CsKRb2Ca4As4 (I4mm)

CsKRb2Ca4As4 was derived from CsRbMg2Bi2 (P4mm) by replacing Mg by Ca, then replacing Bi by As, then replacing 50% of the Cs by K in an ordered pattern.

Method
The geometry is from HSE06 (VASP, 450 eV cutoff) under symmetry constraints. Values from r2SCAN (VASP) and the machine-learned potential PET-OMAD-S follow a separate relaxation.

Computing times, on virtual CPUs of a shared Intel Xeon server
Method | k-points | One run
HSE06 (VASP) | 2×2×2 | 5.2 min on 6 CPUs
r2SCAN (VASP) | 4×4×4 | 4.8 min on 2 CPUs
r2SCAN+rVV10 (VASP) | 4×4×4 | 3.9 min on 8 CPUs
r2SCAN-L (VASP) | 4×4×4 | 38 min on 1 CPU
DD-RSH-CAM (VASP) | 2×2×2 | 3.9 min on 6 CPUs
PET-OMAD-S | n/a | under 1 s on 1 CPU
One run is the wall time to compute the 12-atom cell from scratch, at fixed geometry with those k-points, plus any analysis of its bands, orbitals and charges, which differs between methods. One run of DD-RSH-CAM (VASP) leaves out the run for its permittivity. Semilocal runs correct the energies, forces and stresses of HSE06 (VASP) for a coarse k-mesh, and a single run's time leaves them out.

Optical values are for the mean permittivity over polarisations, from direct transitions, broadened by 0.1 eV or more, and lack excitons, local fields and phonons. They have a k-mesh of their own (6×6×6), which can leave them a few per cent off. For HSE06 they come from its own bands, often on a coarser mesh. The onset of absorption is not the band gap. In tests on known crystals, it was typically 23% too low in PBEsol and 8% too low in r2SCAN, but 9% too high with the hybrid HSE06. In tests on transparent crystals, the index at 589 nm was typically 11% too high in PBEsol and 6% too high in r2SCAN, and 3 or 4% off with the hybrid HSE06. The HSE06 k-mesh is coarse, which can put its gap about 0.1 eV off.

Structure
The crystal is tetragonal (I4mm). Its primitive cell in fractional coordinates:
a, b, c = 7.298, 7.298, 9.503 Å; α, β, γ = 112.58°, 112.58°, 90°
Ca 0.0733 0.0733 0.6456
Ca 0.5723 0.5723 0.6456
Ca 0.5723 0.0733 0.6456
Ca 0.0733 0.5723 0.6456
Rb 0.1361 0.6361 0.2721
Rb 0.6361 0.1361 0.2721
K 0.0073 0.0073 0.0146
Cs 0.5118 0.5118 0.0235
As 0.2266 0.2266 0.4532
As 0.7342 0.7342 0.4685
As 0.4151 0.9151 0.8302
As 0.9151 0.4151 0.8302

Stability
At 0 K, PBEsol in the program VASP finds no imaginary vibration at the zone centre.

Properties
Property | HSE06 | r2SCAN | PET-OMAD-S
Band gap (eV) | 2.01 | 1.85 | n/a
Formation energy (eV/atom) | −0.948 | −1.044 | −0.855
Volume per atom (Å³) | 35.42 | 35.28 | 34.15
Onset of strong absorption (10 per μm), in eV | 2.86 | 2.57 | n/a
Reflectance at 589 nm (%) | 20.7 | 24.2 | n/a
Refractive index at 589 nm | 2.67 | 2.94 | n/a

In HSE06 the gap is indirect. All-electron PBEsol in the program Elk disagrees on the band gap, giving 1.27 eV. PBEsol in the program VASP disagrees on the reflectance at 589 nm, giving 30.6%.